Ag2Sn2SiGe3Te8 (C2/m)

This crystal was modelled from AgSnGe2Te4 (P2/m) by replacing 25% of the Ge by Si in an ordered pattern.

The geometry is from r2SCAN (VASP, 500 eV cutoff) under symmetry constraints. Values from PBEsol (VASP) and the machine-learned potential SevenNet-l3i5 follow a separate relaxation.

Computing times, on virtual CPUs of a shared Intel Xeon server
Method | k-points | One run
r2SCAN (VASP) | 5×5×5 | 3.6 min on 16 CPUs
PBEsol (VASP) | 5×5×5 | 3.1 min on 8 CPUs
SevenNet-l3i5 | n/a | under 1 s on 1 CPU
One run is the wall time to compute the 16-atom cell from scratch, at fixed geometry with those k-points, plus any analysis of its bands, orbitals and charges, which differs between methods.

The density of states is a broadened average over interpolated bands, and can be 20% or more from the value at the Fermi level itself.

Property | Method and value
Formation energy (eV/atom) | r2SCAN gives −0.042, PBEsol gives −0.086, SevenNet-l3i5 gives −0.071
Volume per atom (Å³) | r2SCAN gives 26.89, PBEsol gives 25.87, SevenNet-l3i5 gives 27.66
Bulk modulus (GPa) | SevenNet-l3i5 gives 46
Density of states within 0.4 eV of E_F (states/eV per atom) | r2SCAN gives 0.37, PBEsol gives 0.38

It has no band gap in r2SCAN.

At 0 K, SevenNet-l3i5 finds it unstable, with imaginary vibration at the zone centre (down to 73i cm⁻¹).

The crystal is monoclinic (C2/m). Its primitive cell in POSCAR format:
Ag2Sn2SiGe3Te8
1.0
4.2298 2.428 -6.8955
4.2298 -2.428 6.8955
4.2298 -7.3751 -0.0042
Si Ge Ag Sn Te
1 3 2 2 8
Direct
0.5 0.5 0.5
0 0 0.5
0 0.5 0.5
0.5 0 0.5
0 0 0
0.5 0.5 0
0 0.5 0
0.5 0 0
0.2534 0.4895 0.2646
0.7459 0.982 0.2646
0.7466 0.5105 0.7354
0.2541 0.018 0.7354
0.2588 0.5009 0.7403
0.7551 0.0009 0.744
0.2449 0.9991 0.256
0.7412 0.4991 0.2597